Relaxed structures: Ge2SbGaS5

In Ge2SbGaS5, every Ga atom was replaced by Sc, In or Bi. Each began in the structure of Ge2SbGaS5, and the atoms and the lattice relaxed within its symmetry.

Ge2SbInS5 (P3m1), held on the lattice of Ge2SbGaS5, relaxed in rev-vdW-DF2 (Quantum ESPRESSO):
{"group": "P3m1", "cell": {"a": 3.768, "c": 15.187}, "sites": [["Ge", "1b", "1/3", "2/3", 0.8989], ["Ge", "1c", "2/3", "1/3", 0.1047], ["In", "1a", 0, 0, 0.323], ["S", "1a", 0, 0, 0.005], ["S", "1b", "1/3", "2/3", 0.2086], ["S", "1b", "1/3", "2/3", 0.5769], ["S", "1c", "2/3", "1/3", 0.4078], ["S", "1c", "2/3", "1/3", 0.8005], ["Sb", "1a", 0, 0, 0.6744]]}
